Relaxed structures: Mn2Ni4InGa

In Mn2Ni4InGa, every In atom was replaced by Mg, Cd, Tl or Pb. Each began in the structure of Mn2Ni4InGa, and the atoms and the lattice relaxed within its symmetry.

Mn2Ni4CdGa (R-3m), held on the lattice of Mn2Ni4InGa, spin-polarized, relaxed in PBEsol (VASP):
{"group": "R-3m", "cell": {"a": 4.116, "c": 20.36}, "sites": [["Cd", "3b", 0, 0, 0.5], ["Ga", "3a", 0, 0, 0], ["Mn", "6c", 0, 0, 0.2501], ["Ni", "6c", 0, 0, 0.1181], ["Ni", "6c", 0, 0, 0.371]]}
